Relaxed structures: Cd2SnSiN4

Shear strain was applied to Cd2SnSiN4 between [010] and [001]. The strain is the decrease of the right angle between them, in hundredths of a radian. Indices refer to the conventional cell of the ordered crystal (Pc). Only the atoms relaxed in the strained cells.

Cd2SnSiN4 (Pc), +1.5% shear strain between [010] and [001], relaxed in PBE (VASP):
16
Lattice="0 -0.0019 5.5721 -7.054 -0.0529 0 -0.0429 -5.7181 -0.0001" pbc="T T T"
N -2.729 -3.399 0.506
N -4.344 -0.549 0.505
N -6.1 -3.287 1.01
N -0.962 -0.389 1.005
Si -0.813 -0.416 2.749
Si -6.266 -3.321 2.752
Cd -2.572 -3.316 2.785
Cd -4.499 -0.479 2.785
N -6.586 -5.044 3.233
N -0.53 -2.137 3.239
N -2.372 -5.558 3.474
N -4.754 -2.732 3.479
Sn -2.613 -5.378 5.542
Cd -6.309 -5.269 5.502
Sn -4.508 -2.527 5.544
Cd -0.818 -2.382 5.505

Cd2SnSiN4 (Pc), +3% shear strain between [010] and [001], relaxed in PBE (VASP):
16
Lattice="0 -0.0019 5.5721 -7.054 -0.1058 0 -0.0858 -5.7181 -0.0001" pbc="T T T"
N -2.751 -3.421 0.507
N -4.343 -0.58 0.504
N -6.115 -3.333 1.012
N -0.956 -0.396 1.003
Si -0.814 -0.42 2.748
Si -6.288 -3.371 2.753
Cd -2.591 -3.33 2.785
Cd -4.496 -0.516 2.784
N -6.627 -5.095 3.23
N -0.551 -2.14 3.242
N -2.418 -5.568 3.471
N -4.779 -2.775 3.482
Sn -2.658 -5.401 5.541
Cd -6.356 -5.31 5.501
Sn -4.532 -2.557 5.544
Cd -0.843 -2.395 5.507

Cd2SnSiN4 (Pc), +4.5% shear strain between [010] and [001], relaxed in PBE (VASP):
16
Lattice="0 -0.0019 5.5721 -7.054 -0.1587 0 -0.1287 -5.7181 -0.0001" pbc="T T T"
N -2.772 -3.444 0.508
N -4.342 -0.611 0.503
N -6.13 -3.38 1.014
N -0.949 -0.404 1.001
Si -0.816 -0.424 2.747
Si -6.311 -3.421 2.754
Cd -2.611 -3.344 2.785
Cd -4.493 -0.552 2.784
N -6.669 -5.146 3.227
N -0.571 -2.143 3.245
N -2.464 -5.577 3.468
N -4.804 -2.817 3.485
Cd -6.403 -5.352 5.5
Sn -2.702 -5.423 5.54
Sn -4.556 -2.587 5.545
Cd -0.869 -2.408 5.508
